Relaxed structures: MoGeSi

Films of MoGeSi with (110) faces were cut to different thicknesses. Each has the bulk's composition, and bare surfaces. The in-plane lattice was held at the bulk's, and all atoms relaxed.

The (110) surface of MoGeSi (I4mm), 4.6 Å film, relaxed in PBE (GPAW):
6
Lattice="4.6343 0 0 -2.3171 4.0421 0 0 0 15.3176" pbc="T T F"
Ge 2.317 2.73 6.355
Si 0 1.314 6.59
Mo 0 4.04 6.625
Si 2.317 1.314 8.728
Mo 2.317 4.04 8.692
Ge 0 2.73 8.962

The (110) surface of MoGeSi (I4mm), 7.0 Å film, relaxed in PBE (GPAW):
9
Lattice="4.6343 0 0 -2.3171 4.0421 0 0 0 17.6352" pbc="T T F"
Ge 2.317 2.731 6.363
Mo 2.317 0.029 6.645
Si 0 1.306 6.568
Si 2.317 1.318 8.818
Ge 0 2.699 8.818
Mo 2.317 4.021 8.818
Mo 2.317 0.029 10.99
Si 0 1.306 11.067
Ge 2.317 2.731 11.272

The (110) surface of MoGeSi (I4mm), 9.3 Å film, relaxed in PBE (GPAW):
12
Lattice="4.6343 0 0 -2.3171 4.0421 0 0 0 19.9528" pbc="T T F"
Ge 2.317 2.746 6.389
Si 0 1.289 6.546
Mo 2.317 0.026 6.622
Mo 0 0.012 8.841
Si 2.317 1.314 8.789
Ge 0 2.697 8.808
Mo 2.317 0.012 11.112
Ge 2.317 2.697 11.145
Si 0 1.314 11.164
Mo 0 0.026 13.331
Si 2.317 1.289 13.407
Ge 0 2.746 13.564

The (110) surface of MoGeSi (I4mm), 11.6 Å film, relaxed in PBE (GPAW):
15
Lattice="4.6343 0 0 -2.3171 4.0421 0 0 0 22.2704" pbc="T T F"
Ge 2.317 2.749 6.388
Mo 2.317 0.028 6.622
Si 0 1.293 6.556
Mo 0 0.015 8.848
Si 2.317 1.313 8.782
Ge 0 2.706 8.813
Mo 2.317 0.019 11.135
Si 0 1.3 11.135
Ge 2.317 2.684 11.135
Mo 0 0.015 13.422
Si 2.317 1.313 13.488
Ge 0 2.706 13.457
Mo 2.317 0.028 15.649
Si 0 1.293 15.715
Ge 2.317 2.749 15.882
